Relaxed structures: Rb2Cu2TiS4

Biaxial strain was applied to Rb2Cu2TiS4 in the (001) plane. Positive strain is tensile. The atoms and the rest of the lattice relaxed, so that the only stress is the imposed one.

Rb2Cu2TiS4 (P42/mcm), relaxed in PBEsol (GPAW):
{"group": "P4_2/mcm", "cell": {"a": 5.535, "c": 13.103}, "sites": [["Cu", "4e", 0, 0.5, 0.25], ["Rb", "4i", 0.2401, 0.2401, 0], ["S", "8o", 0.2594, 0.2594, 0.3468], ["Ti", "2d", 0.5, 0.5, 0.25]]}

Rb2Cu2TiS4 (P42/mcm), -0.5% biaxial strain in the (001) plane, relaxed in r2SCAN (VASP):
{"group": "P4_2/mcm", "cell": {"a": 5.565, "c": 13.339}, "sites": [["Cu", "4e", 0, 0.5, 0.25], ["Rb", "4i", 0.2393, 0.2393, 0], ["S", "8o", 0.2607, 0.2607, 0.3456], ["Ti", "2d", 0.5, 0.5, 0.25]]}

Rb2Cu2TiS4 (P42/mcm), -0.5% biaxial strain in the (001) plane, relaxed in PBEsol (GPAW):
{"group": "P4_2/mcm", "cell": {"a": 5.507, "c": 13.155}, "sites": [["Cu", "4e", 0, 0.5, 0.25], ["Rb", "4i", 0.2406, 0.2406, 0], ["S", "8o", 0.2589, 0.2589, 0.3469], ["Ti", "2d", 0.5, 0.5, 0.25]]}

Rb2Cu2TiS4 (P42/mcm), +0.5% biaxial strain in the (001) plane, relaxed in r2SCAN (VASP):
{"group": "P4_2/mcm", "cell": {"a": 5.62, "c": 13.236}, "sites": [["Cu", "4e", 0, 0.5, 0.25], ["Rb", "4i", 0.2383, 0.2383, 0], ["S", "8o", 0.2618, 0.2618, 0.3454], ["Ti", "2d", 0.5, 0.5, 0.25]]}

Rb2Cu2TiS4 (P42/mcm), +0.5% biaxial strain in the (001) plane, relaxed in PBEsol (GPAW):
{"group": "P4_2/mcm", "cell": {"a": 5.562, "c": 13.052}, "sites": [["Cu", "4e", 0, 0.5, 0.25], ["Rb", "4i", 0.2396, 0.2396, 0], ["S", "8o", 0.26, 0.26, 0.3466], ["Ti", "2d", 0.5, 0.5, 0.25]]}

Rb2Cu2TiS4 (P42/mcm), +1% biaxial strain in the (001) plane, relaxed in r2SCAN (VASP):
{"group": "P4_2/mcm", "cell": {"a": 5.648, "c": 13.187}, "sites": [["Cu", "4e", 0, 0.5, 0.25], ["Rb", "4i", 0.2378, 0.2378, 0], ["S", "8o", 0.2624, 0.2624, 0.3453], ["Ti", "2d", 0.5, 0.5, 0.25]]}

Rb2Cu2TiS4 (P42/mcm), +1% biaxial strain in the (001) plane, relaxed in PBEsol (GPAW):
{"group": "P4_2/mcm", "cell": {"a": 5.59, "c": 13.001}, "sites": [["Cu", "4e", 0, 0.5, 0.25], ["Rb", "4i", 0.2391, 0.2391, 0], ["S", "8o", 0.2605, 0.2605, 0.3465], ["Ti", "2d", 0.5, 0.5, 0.25]]}

Rb2Cu2TiS4 (P42/mcm), +1% biaxial strain in the (001) plane, other dimensions held, relaxed in r2SCAN (VASP):
{"group": "P4_2/mcm", "cell": {"a": 5.648, "c": 13.288}, "sites": [["Cu", "4e", 0, 0.5, 0.25], ["Rb", "4i", 0.2385, 0.2385, 0], ["S", "8o", 0.2625, 0.2625, 0.3448], ["Ti", "2d", 0.5, 0.5, 0.25]]}

Rb2Cu2TiS4 (P42/mcm), +1% biaxial strain in the (001) plane, other dimensions held, relaxed in PBEsol (GPAW):
{"group": "P4_2/mcm", "cell": {"a": 5.59, "c": 13.103}, "sites": [["Cu", "4e", 0, 0.5, 0.25], ["Rb", "4i", 0.2397, 0.2397, 0], ["S", "8o", 0.2606, 0.2606, 0.346], ["Ti", "2d", 0.5, 0.5, 0.25]]}
